Sr2TiMnSe6 (Fm-3m)

This crystal was derived from Sr2TiMnO6 (I4/m) by replacing O by Se.

How was it computed?
Structure relaxed by LDA in the program GPAW. Also run on that structure: TPSS (VASP).

Computing times, on virtual CPUs of a shared server
Method | k-points | One run
LDA (GPAW) | 6×6×6 | 2.6 min on 8 CPUs
TPSS (VASP) | 6×6×6 | not given
One run is the wall time to compute the 10-atom cell from scratch, at fixed geometry with those k-points, plus any analysis of its bands, orbitals and charges, which differs between methods.

A machine-learned potential finds that this structure, once disturbed, distorts and gains at least 105 meV per atom. The density of states is a broadened average over interpolated bands, and can be 20% or more from the value at the Fermi level itself. The formation energy's elemental references include antiferromagnetic fcc Mn. The spins were started parallel, and another order may lie lower.

Where are the atoms?
The crystal is cubic (Fm-3m). Its primitive cell in extended XYZ format, in Å:
10
Lattice="3.4243 -3.4243 4.8427 -3.4243 3.4243 4.8427 -3.4243 -3.4243 -4.8427" pbc="T T T"
Se 0 0 2.379
Se 0 0 7.306
Se -1.682 -1.682 0
Se -1.742 -1.742 4.843
Se -1.742 1.742 4.843
Se 1.742 -1.742 4.843
Ti 0 0 4.843
Mn 0 0 0
Sr 0 -3.424 2.421
Sr -3.424 0 2.421

What does the calculation predict?
Method | Formation energy (eV/atom) | Spin moment per atom (μB) | Volume per atom (Å³) | Density of states at E_F (states/eV per atom)
LDA | −1.056 | 0.31 | 22.71 | 0.48
TPSS | n/a | 0.37 | n/a | 0.44

It has no band gap in LDA, and the states at the Fermi level are mainly Se p and Mn d.